Relaxed structures: HfVSe4

In a sheet of HfVSe4, every V atom was replaced by Nb or W. Each began in the structure of HfVSe4, and the atoms and the in-plane lattice relaxed within its symmetry.

A sheet of HfNbSe4, held on the lattice of HfVSe4, relaxed in PBEsol (GPAW):
6
Lattice="3.5145 0 0 0 6.1037 0 0 0 16.2275" pbc="T T F"
Se 1.757 0.988 6.477
Se 0 4.104 6.46
Nb 0 0 8.114
Hf 1.757 3.052 8.114
Se 0 1.999 9.768
Se 1.757 5.115 9.751
